Relaxed structures: KBrCl6

In KBrCl6, every Cl atom was replaced by F or I. Each began in the structure of KBrCl6, and the atoms and the lattice relaxed within its symmetry.

KBrCl6 (C2/m), unstable to distortion according to a learned potential, relaxed in PBEsol (GPAW):
{"group": "C2/m", "cell": {"a": 7.824, "b": 11.388, "c": 5.738, "beta": 110.05}, "sites": [["Br", "2d", 0, 0.5, 0.5], ["Cl", "4i", 0.2136, 0, 0.5651], ["Cl", "8j", 0.1791, 0.3087, 0.8655], ["K", "2a", 0, 0, 0]]}
